Relaxed structures: Sr2In3

One point defect at a time was put into Sr2In3: Sr vacancy; In vacancy (10-fold site). The perfect cell has 30 atoms. Its lattice was held, and the atoms relaxed.

Sr2In3 (Fdd2), relaxed in PBEsol:
{"group": "Fdd2", "cell": {"a": 11.282, "b": 16.517, "c": 6.615}, "sites": [["In", "8a", 0, 0, 0.8148], ["In", "16b", 0.0717, 0.3797, 0.9882], ["Sr", "16b", 0.0773, 0.3032, 0.5001]]}

A neutral Sr vacancy in Sr2In3 (Fdd2), 30-atom cell, relaxed in r2SCAN:
29
Lattice="-5.7094 -8.3678 0 -5.7094 8.3678 0 5.7094 0 -10.0523" pbc="T T T"
Sr -0.858 -5.07 -9.976
Sr 0.932 5.061 -10.01
In -2.842 4.227 -9.744
In 1.999 2.139 -8.465
In -1.936 -2.191 -8.416
Sr -3.749 0.859 -8.362
Sr 3.661 -0.947 -8.329
In -0.041 0.037 -8.038
In -0.814 -6.287 -6.757
In -4.933 -2.008 -6.754
Sr -0.989 3.32 -6.703
In -2.949 -4.207 -6.332
Sr -1.857 -0.943 -5.099
In -3.712 2.14 -5.123
Sr 1.956 0.919 -5.027
In -2.148 6.17 -5.034
In -5.762 -0.005 -4.585
In -0.809 2.004 -3.396
Sr -6.578 3.343 -3.425
In -4.763 6.337 -3.364
Sr -4.813 -3.281 -3.345
In -2.833 4.107 -2.897
In -3.674 -6.206 -1.772
In -1.939 -2.111 -1.831
Sr -3.764 0.875 -1.674
Sr -7.625 -0.862 -1.638
In 0.045 0.019 -1.197
In -6.566 2.092 -0.118
In -4.892 -2.051 -0.037

A neutral Sr vacancy in Sr2In3 (Fdd2), 30-atom cell, relaxed in PBEsol:
29
Lattice="-5.6409 -8.2584 0 -5.6409 8.2584 0 5.6409 0 -9.9232" pbc="T T T"
Sr -0.828 -5.005 -9.865
Sr 0.905 5.003 -9.889
In -2.819 4.157 -9.543
In 1.993 2.129 -8.376
In -1.92 -2.184 -8.309
Sr -3.681 0.848 -8.263
Sr 3.616 -0.922 -8.233
In -0.027 0.026 -7.901
In -0.785 -6.208 -6.682
In -4.879 -1.962 -6.676
Sr -0.931 3.26 -6.631
In -2.916 -4.155 -6.219
In -3.654 2.159 -5.068
Sr -1.861 -0.925 -5.03
Sr 1.953 0.904 -4.974
In -2.151 6.049 -4.997
In -5.699 -0.001 -4.513
In -0.793 1.959 -3.364
Sr -6.493 3.301 -3.391
Sr -4.783 -3.24 -3.32
In -4.735 6.28 -3.323
In -2.803 4.062 -2.813
In -3.62 -6.105 -1.753
In -1.948 -2.118 -1.789
Sr -3.706 0.864 -1.67
Sr -7.551 -0.854 -1.629
In 0.029 0.02 -1.152
In -4.83 -2.01 -0.051
In -6.47 2.049 -0.127

A neutral In vacancy (10-fold site) in Sr2In3 (Fdd2), 30-atom cell, relaxed in r2SCAN:
29
Lattice="-5.7094 -8.3678 0 -5.7094 8.3678 0 5.7094 0 -10.0523" pbc="T T T"
Sr -0.87 -5.135 -10.032
In -2.796 4.227 -9.589
In -1.977 -2.156 -8.479
In 2.006 2.176 -8.454
Sr -3.688 0.885 -8.37
Sr 3.72 -0.847 -8.327
In 0.001 0.017 -7.967
In -0.811 -6.35 -6.775
Sr 0.909 -3.328 -6.699
Sr -0.899 3.317 -6.615
In -2.893 -4.123 -6.399
In -3.732 2.042 -5.105
In -2.072 6.23 -5.051
Sr -1.932 -0.937 -5.03
Sr 1.953 0.96 -5.02
In -5.843 0.011 -4.658
In -4.804 6.34 -3.461
Sr -4.83 -3.278 -3.362
In -0.811 1.998 -3.389
Sr -6.638 3.383 -3.386
In -2.864 4.113 -2.968
In -3.643 -6.175 -1.716
In -2.052 -2.136 -1.717
Sr -3.787 0.866 -1.669
Sr -7.688 -0.889 -1.646
In 0.063 -0.044 -1.255
In -6.531 2.055 -0.08
Sr -4.762 5.033 -0.051
In -4.921 -2.059 -0.041

A neutral In vacancy (10-fold site) in Sr2In3 (Fdd2), 30-atom cell, relaxed in PBEsol:
29
Lattice="-5.6409 -8.2584 0 -5.6409 8.2584 0 5.6409 0 -9.9232" pbc="T T T"
Sr -0.849 -5.061 -9.917
In -2.77 4.16 -9.443
In -1.96 -2.141 -8.385
In 1.998 2.144 -8.36
Sr -3.644 0.868 -8.259
Sr 3.695 -0.849 -8.213
In 0.003 0.013 -7.822
In -0.804 -6.261 -6.693
Sr 0.883 -3.273 -6.617
Sr -0.863 3.287 -6.551
In -2.881 -4.061 -6.299
Sr -1.948 -0.922 -4.983
Sr 1.939 0.942 -4.967
In -3.663 2.066 -5.039
In -2.056 6.13 -4.988
In -5.739 -0.01 -4.596
In -0.801 1.957 -3.36
Sr -6.541 3.321 -3.35
In -4.787 6.284 -3.41
Sr -4.786 -3.237 -3.324
In -2.836 4.076 -2.884
In -3.597 -6.082 -1.707
In -2.022 -2.132 -1.707
Sr -3.722 0.848 -1.662
Sr -7.606 -0.882 -1.641
In 0.051 -0.031 -1.203
In -6.441 2 -0.084
In -4.857 -2.01 -0.048
Sr -4.721 4.973 -0.039
